Relaxed structures: SnO2

In SnO2, every O atom was replaced by S or Se. Each began in the structure of SnO2, and the atoms and the lattice relaxed within its symmetry.

SnO2 (Pbcn), relaxed in LDA (VASP):
{"group": "Pbcn", "cell": {"a": 4.724, "b": 5.71, "c": 5.221}, "sites": [["O", "8d", 0.2312, 0.1042, 0.0774], ["Sn", "4c", 0, 0.1677, 0.75]]}

SnO2 (Pbcn), relaxed in vdW-DF3-opt2 (Quantum ESPRESSO):
{"group": "Pbcn", "cell": {"a": 4.76, "b": 5.789, "c": 5.281}, "sites": [["O", "8d", 0.2315, 0.1051, 0.0775], ["Sn", "4c", 0, 0.1667, 0.75]]}

SnO2 (Pbcn), relaxed in LAK (VASP):
{"group": "Pbcn", "cell": {"a": 4.767, "b": 5.784, "c": 5.282}, "sites": [["O", "8d", 0.2285, 0.1081, 0.0794], ["Sn", "4c", 0, 0.1659, 0.75]]}

SnS2 (Pbcn), relaxed in vdW-DF3-opt2 (Quantum ESPRESSO):
{"group": "Pbcn", "cell": {"a": 5.893, "b": 7.227, "c": 6.385}, "sites": [["S", "8d", 0.245, 0.4051, 0.566], ["Sn", "4c", 0, 0.1506, 0.75]]}

SnS2 (Pbcn), relaxed in HSE06 (our DFT code):
{"group": "Pbcn", "cell": {"a": 5.824, "b": 7.205, "c": 6.347}, "sites": [["S", "8d", 0.2492, 0.1008, 0.069], ["Sn", "4c", 0, 0.1463, 0.75]]}

SnSe2 (Pbcn), unstable to distortion according to a learned potential, relaxed in r2SCAN (our DFT code):
{"group": "Pbcn", "cell": {"a": 6.225, "b": 7.634, "c": 6.7}, "sites": [["Se", "8d", 0.244, 0.4037, 0.5657], ["Sn", "4c", 0, 0.1443, 0.75]]}

SnSe2 (Pbcn), unstable to distortion according to a learned potential, relaxed in PBEsol (our DFT code):
{"group": "Pbcn", "cell": {"a": 6.246, "b": 7.533, "c": 6.617}, "sites": [["Se", "8d", 0.2388, 0.4161, 0.5578], ["Sn", "4c", 0, 0.1617, 0.75]]}

SnSe2 (Pbcn), unstable to distortion according to a learned potential, relaxed in LDA (VASP):
{"group": "Pbcn", "cell": {"a": 6.215, "b": 7.472, "c": 6.573}, "sites": [["Se", "8d", 0.2379, 0.4172, 0.5573], ["Sn", "4c", 0, 0.1628, 0.75]]}

SnSe2 (Pbcn), unstable to distortion according to a learned potential, relaxed in vdW-DF3-opt2 (Quantum ESPRESSO):
{"group": "Pbcn", "cell": {"a": 6.279, "b": 7.636, "c": 6.694}, "sites": [["Se", "8d", 0.2376, 0.4145, 0.5585], ["Sn", "4c", 0, 0.1594, 0.75]]}

SnSe2 (Pbcn), unstable to distortion according to a learned potential, relaxed in LAK (VASP):
{"group": "Pbcn", "cell": {"a": 6.285, "b": 7.781, "c": 6.781}, "sites": [["Se", "8d", 0.2468, 0.4011, 0.5662], ["Sn", "4c", 0, 0.1399, 0.75]]}

SnSe2 (Pbcn), unstable to distortion according to a learned potential, relaxed in HSE06 (our DFT code):
{"group": "Pbcn", "cell": {"a": 6.185, "b": 7.615, "c": 6.678}, "sites": [["Se", "8d", 0.2446, 0.4033, 0.5654], ["Sn", "4c", 0, 0.1436, 0.75]]}

SnSe2 (Pbcn), unstable to distortion according to a learned potential, relaxed in HISS (our DFT code):
{"group": "Pbcn", "cell": {"a": 6.126, "b": 7.587, "c": 6.632}, "sites": [["Se", "8d", 0.2471, 0.4009, 0.5669], ["Sn", "4c", 0, 0.1424, 0.75]]}
